Computed properties of Ta8B3C (P422)

Ta8B3C was modelled from Ta2B (I4/mcm) by replacing 25% of the B by C in an ordered pattern.

How was it computed?
We optimised the atoms and lattice with plane-wave r2SCAN in our DFT code, keeping the symmetry. For comparison we relaxed it with PBEsol (our DFT code) and the machine-learned potential MACE-MPA-0.

Computing times, on virtual CPUs of a shared Intel Xeon (Granite Rapids) server
Method | k-points | One run
r2SCAN (our DFT code) | 6×5×5 | 86 s on 1 CPU
r2SCAN (GPAW) | 6×5×5 | not given
PBEsol (our DFT code) | 6×5×5 | 70 s on 1 CPU
TPSS (VASP) | 6×5×5 | not given
MACE-MPA-0 | n/a | under 1 s on 1 CPU
One run is the wall time to compute the 12-atom cell from scratch, at fixed geometry with those k-points, plus any analysis of its bands, orbitals and charges, which differs between methods.

The density of states is a broadened average over interpolated bands, and can be 20% or more from the value at the Fermi level itself. The formation energy's elemental references include diamond-cubic C.

Where are the atoms?
The crystal is tetragonal (P422). Its primitive cell in extended XYZ format, in Å:
12
Lattice="0 0 -4.9055 0 5.7256 0 5.7256 0 0" pbc="T T T"
C 0 0 -1.226
B 2.863 2.863 -3.679
B 0 0 -3.679
B 2.863 2.863 -1.226
Ta 1.887 0.95 -0.002
Ta 4.776 3.838 -2.451
Ta 1.887 4.776 -2.451
Ta 4.776 1.887 -0.002
Ta 0.95 1.887 -2.451
Ta 3.838 4.776 -0.002
Ta 0.95 3.838 -0.002
Ta 3.838 0.95 -2.451

What does the calculation predict?
Formation energy (eV/atom): r2SCAN gives −0.489, PBEsol gives −0.472, MACE-MPA-0 gives −0.417
Volume per atom (Å³): r2SCAN gives 13.40, PBEsol gives 13.20, MACE-MPA-0 gives 13.59
Bulk modulus (GPa): PBEsol gives 271, MACE-MPA-0 gives 262
Density of states within 0.4 eV of E_F (states/eV per atom): r2SCAN gives 0.42, PBEsol gives 0.45

It has no band gap in r2SCAN, and the states at the Fermi level are mainly Ta d.

What is known of its stability?
At 0 K, PBEsol finds it unstable, with imaginary vibration at the zone centre (down to 96i cm⁻¹).